Relaxed structures: LiLuTe2

Films of LiLuTe2 with (11-20) faces were cut to different thicknesses. Each has the bulk's composition, and bare surfaces. The in-plane lattice was held at the bulk's, and all atoms relaxed.

LiLuTe2 (P-3m1), relaxed in r2SCAN+D3(BJ)-ATM:
{"group": "P-3m1", "cell": {"a": 4.221, "c": 7.036}, "sites": [["Li", "1a", 0, 0, 0], ["Lu", "1b", 0, 0, 0.5], ["Te", "2d", "1/3", "2/3", 0.2478]]}

The (11-20) surface of LiLuTe2 (P-3m1), 4.2 Å film, relaxed in HSE06:
8
Lattice="7.0756 0 0 0 7.3499 0 0 0 15.0897" pbc="T T F"
Te 5.31 1.837 6.162
Te 1.765 5.512 6.162
Li 0 0 7.545
Lu 3.538 0 7.545
Li 0 3.675 7.545
Lu 3.538 3.675 7.545
Te 1.765 1.837 8.927
Te 5.31 5.512 8.927

The (11-20) surface of LiLuTe2 (P-3m1), 4.2 Å film, relaxed in PBEsol:
8
Lattice="6.9616 0 0 0 7.2386 0 0 0 15.0897" pbc="T T F"
Te 5.227 1.81 6.147
Te 1.735 5.429 6.147
Li 0 0 7.545
Lu 3.481 0 7.545
Li 0 3.619 7.545
Lu 3.481 3.619 7.545
Te 1.735 1.81 8.943
Te 5.227 5.429 8.943

The (11-20) surface of LiLuTe2 (P-3m1), 4.2 Å film, relaxed in r2SCAN:
8
Lattice="7.104 0 0 0 7.3561 0 0 0 15.0897" pbc="T T F"
Te 5.314 1.839 6.165
Te 1.79 5.517 6.165
Li 0 0 7.545
Lu 3.552 0 7.545
Li 0 3.678 7.545
Lu 3.552 3.678 7.545
Te 1.79 1.839 8.924
Te 5.314 5.517 8.924

The (11-20) surface of LiLuTe2 (P-3m1), 4.2 Å film, relaxed in r2SCAN+D3(BJ)-ATM:
8
Lattice="7.0356 0 0 0 7.3109 0 0 0 15.0897" pbc="T T F"
Te 5.272 1.828 6.149
Te 1.763 5.483 6.149
Li 0 0 7.545
Lu 3.518 0 7.545
Li 0 3.655 7.545
Lu 3.518 3.655 7.545
Te 1.763 1.828 8.941
Te 5.272 5.483 8.941

The (11-20) surface of LiLuTe2 (P-3m1), 6.3 Å film, relaxed in HSE06:
12
Lattice="7.0756 0 0 0 7.3499 0 0 0 17.1793" pbc="T T F"
Te 5.227 1.4 6.356
Te 1.848 5.95 6.356
Lu 3.538 3.675 6.737
Li 0 3.675 6.826
Li 0 0 8.59
Lu 3.538 0 8.59
Te 1.67 2.339 8.59
Te 5.406 5.01 8.59
Li 0 3.675 10.354
Lu 3.538 3.675 10.443
Te 5.227 1.4 10.823
Te 1.848 5.95 10.823

The (11-20) surface of LiLuTe2 (P-3m1), 6.3 Å film, relaxed in PBEsol:
12
Lattice="6.9616 0 0 0 7.2386 0 0 0 17.1793" pbc="T T F"
Te 5.149 1.349 6.385
Te 1.813 5.889 6.385
Li 0 3.619 6.781
Lu 3.481 3.619 6.768
Li 0 0 8.59
Lu 3.481 0 8.59
Te 1.618 2.314 8.59
Te 5.344 4.925 8.59
Li 0 3.619 10.398
Lu 3.481 3.619 10.411
Te 5.149 1.349 10.795
Te 1.813 5.889 10.795

The (11-20) surface of LiLuTe2 (P-3m1), 6.3 Å film, relaxed in r2SCAN:
12
Lattice="7.104 0 0 0 7.3561 0 0 0 17.1793" pbc="T T F"
Te 5.227 1.402 6.354
Te 1.877 5.954 6.354
Lu 3.552 3.678 6.75
Li 0 3.678 6.809
Li 0 0 8.59
Lu 3.552 0 8.59
Te 1.687 2.339 8.59
Te 5.417 5.017 8.59
Li 0 3.678 10.37
Lu 3.552 3.678 10.429
Te 5.227 1.402 10.825
Te 1.877 5.954 10.825

The (11-20) surface of LiLuTe2 (P-3m1), 6.3 Å film, relaxed in r2SCAN+D3(BJ)-ATM:
12
Lattice="7.0356 0 0 0 7.3109 0 0 0 17.1793" pbc="T T F"
Te 5.193 1.382 6.353
Te 1.842 5.929 6.353
Lu 3.518 3.655 6.747
Li 0 3.655 6.8
Li 0 0 8.59
Lu 3.518 0 8.59
Te 1.659 2.329 8.59
Te 5.377 4.982 8.59
Li 0 3.655 10.379
Lu 3.518 3.655 10.432
Te 5.193 1.382 10.826
Te 1.842 5.929 10.826

The (11-20) surface of LiLuTe2 (P-3m1), 8.4 Å film, relaxed in HSE06:
16
Lattice="7.0756 0 0 0 7.3499 0 0 0 19.269" pbc="T T F"
Te 5.238 1.461 6.213
Te 1.838 5.889 6.213
Lu 3.538 3.675 6.945
Li 0 3.675 7.056
Li 0 0 7.846
Lu 3.538 0 8.226
Te 1.734 2.341 8.754
Te 5.341 5.009 8.754
Te 5.341 1.334 10.515
Te 1.734 6.016 10.515
Lu 3.538 3.675 11.043
Li 0 3.675 11.423
Li 0 0 12.213
Lu 3.538 0 12.324
Te 1.838 2.214 13.056
Te 5.238 5.136 13.056

The (11-20) surface of LiLuTe2 (P-3m1), 8.4 Å film, relaxed in PBEsol:
16
Lattice="6.9616 0 0 0 7.2386 0 0 0 19.269" pbc="T T F"
Te 5.163 1.418 6.269
Te 1.799 5.82 6.269
Li 0 3.619 7.021
Lu 3.481 3.619 6.994
Li 0 0 8.019
Lu 3.481 0 8.259
Te 1.683 2.322 8.79
Te 5.279 4.917 8.79
Te 5.279 1.297 10.479
Te 1.683 5.941 10.479
Lu 3.481 3.619 11.01
Li 0 3.619 11.25
Li 0 0 12.248
Lu 3.481 0 12.275
Te 1.799 2.201 13
Te 5.163 5.038 13

The (11-20) surface of LiLuTe2 (P-3m1), 8.4 Å film, relaxed in r2SCAN:
16
Lattice="7.104 0 0 0 7.3561 0 0 0 19.269" pbc="T T F"
Te 5.235 1.462 6.212
Te 1.869 5.895 6.212
Li 0 3.678 7.042
Lu 3.552 3.678 6.952
Li 0 0 7.819
Lu 3.552 0 8.228
Te 1.753 2.341 8.746
Te 5.351 5.015 8.746
Te 5.351 1.337 10.523
Te 1.753 6.019 10.523
Lu 3.552 3.678 11.041
Li 0 3.678 11.45
Li 0 0 12.227
Lu 3.552 0 12.317
Te 1.869 2.216 13.057
Te 5.235 5.14 13.057

The (11-20) surface of LiLuTe2 (P-3m1), 8.4 Å film, relaxed in r2SCAN+D3(BJ)-ATM:
16
Lattice="7.0356 0 0 0 7.3109 0 0 0 19.269" pbc="T T F"
Te 5.205 1.443 6.223
Te 1.831 5.867 6.223
Li 0 3.655 7.032
Lu 3.518 3.655 6.951
Li 0 0 7.904
Lu 3.518 0 8.238
Te 1.722 2.335 8.756
Te 5.313 4.976 8.756
Te 5.313 1.32 10.513
Te 1.722 5.991 10.513
Lu 3.518 3.655 11.031
Li 0 3.655 11.365
Li 0 0 12.237
Lu 3.518 0 12.318
Te 1.831 2.212 13.046
Te 5.205 5.099 13.046
